Relaxed structures: Zr5Te4

Films of Zr5Te4 with (110) faces were cut to different thicknesses. Each has the bulk's composition, and bare surfaces. The in-plane lattice was held at the bulk's, and all atoms relaxed.

The (110) surface of Zr5Te4 (I4/m), 7.6 Å film, relaxed in r2SCAN (VASP):
9
Lattice="7.9208 -0.0141 0 -0.9443 3.7648 0 0 0 18.0818" pbc="T T F"
Te 1.203 2.303 6.457
Zr 6.572 3.649 6.853
Te 4.978 1.249 7.268
Zr 2.478 0.622 8.578
Zr -0.472 1.882 9.041
Zr 4.498 3.129 9.504
Te 1.999 2.502 10.814
Zr 0.405 0.102 11.228
Te 5.773 1.448 11.625

The (110) surface of Zr5Te4 (I4/m), 7.6 Å film, relaxed in PBEsol (Quantum ESPRESSO):
9
Lattice="7.8255 0.0001 0 -0.9263 3.6931 0 0 0 18.0818" pbc="T T F"
Te 1.217 2.268 6.481
Zr 6.493 3.591 6.841
Te 4.896 1.228 7.267
Zr 2.428 0.609 8.594
Zr -0.463 1.847 9.041
Zr 4.471 3.084 9.488
Te 2.003 2.465 10.815
Zr 0.406 0.102 11.241
Te 5.682 1.425 11.601

The (110) surface of Zr5Te4 (I4/m), 15.2 Å film, relaxed in r2SCAN (VASP):
18
Lattice="7.9208 -0.0141 0 -0.9443 3.7648 0 0 0 25.6724" pbc="T T F"
Te 1.226 2.308 6.433
Zr 6.594 3.655 6.815
Te 5.014 1.257 7.213
Zr 2.492 0.625 8.524
Zr -0.439 1.891 9.031
Zr 4.587 3.151 9.437
Te 2.044 2.513 10.733
Zr 0.474 0.119 11.438
Te 5.778 1.449 11.556
Te 1.67 0.419 14.116
Zr 6.974 1.749 14.234
Te 4.461 3.12 14.94
Zr 1.918 2.482 16.236
Zr 6.944 3.742 16.641
Zr 4.957 1.243 17.148
Te 2.435 0.611 18.459
Zr -0.089 1.978 18.858
Te 5.278 3.325 19.239

The (110) surface of Zr5Te4 (I4/m), 15.2 Å film, relaxed in PBEsol (Quantum ESPRESSO):
18
Lattice="7.8255 0.0001 0 -0.9263 3.6931 0 0 0 25.6724" pbc="T T F"
Te 1.215 2.267 6.502
Zr 6.488 3.59 6.843
Te 4.903 1.23 7.263
Zr 2.418 0.607 8.591
Zr -0.459 1.848 9.069
Zr 4.517 3.096 9.48
Te 2.009 2.467 10.794
Zr 0.438 0.11 11.476
Te 5.657 1.419 11.585
Te 1.705 0.428 14.087
Zr 6.924 1.737 14.196
Te 4.427 3.073 14.879
Zr 1.919 2.444 16.192
Zr 6.895 3.692 16.603
Zr 4.944 1.24 17.082
Te 2.46 0.617 18.409
Zr -0.052 1.95 18.829
Te 5.221 3.272 19.17

The (110) surface of Zr5Te4 (I4/m), 22.8 Å film, relaxed in r2SCAN (VASP):
27
Lattice="7.9208 -0.0141 0 -0.9443 3.7648 0 0 0 33.263" pbc="T T F"
Te 1.199 2.302 6.381
Zr 6.565 3.647 6.763
Te 4.985 1.25 7.157
Zr 2.466 0.619 8.464
Zr -0.465 1.884 8.98
Zr 4.565 3.146 9.38
Te 2.019 2.507 10.673
Zr 0.45 0.113 11.4
Te 5.757 1.444 11.499
Te 1.687 0.423 14.068
Zr 6.997 1.755 14.148
Te 4.499 3.129 14.887
Zr 1.923 2.483 16.174
Zr 0 0 16.631
Zr 5.053 1.267 17.089
Te 2.478 0.621 18.376
Zr -0.02 1.996 19.115
Te 5.289 3.327 19.195
Te 1.219 2.307 21.764
Zr 6.527 3.638 21.863
Te 4.958 1.244 22.59
Zr 2.411 0.605 23.883
Zr 7.441 1.866 24.283
Zr 4.51 3.132 24.799
Te 1.991 2.5 26.106
Zr 0.411 0.103 26.5
Te 5.777 1.449 26.882

The (110) surface of Zr5Te4 (I4/m), 22.8 Å film, relaxed in PBEsol (Quantum ESPRESSO):
27
Lattice="7.8255 0.0001 0 -0.9263 3.6931 0 0 0 33.263" pbc="T T F"
Te 1.225 2.27 6.498
Zr 6.499 3.593 6.845
Te 4.912 1.232 7.258
Zr 2.428 0.609 8.582
Zr -0.449 1.85 9.068
Zr 4.528 3.098 9.476
Te 2.019 2.469 10.789
Zr 0.448 0.112 11.477
Te 5.667 1.421 11.581
Te 1.709 0.429 14.09
Zr 6.932 1.739 14.183
Te 4.439 3.076 14.873
Zr 1.911 2.442 16.187
Zr 0 0 16.631
Zr 4.988 1.251 17.076
Te 2.46 0.617 18.39
Zr -0.033 1.955 19.08
Te 5.19 3.264 19.173
Te 1.232 2.272 21.682
Zr 6.452 3.581 21.786
Te 4.88 1.224 22.474
Zr 2.372 0.595 23.787
Zr 7.348 1.843 24.195
Zr 4.471 3.084 24.68
Te 1.987 2.461 26.005
Zr 0.4 0.1 26.418
Te 5.674 1.423 26.765
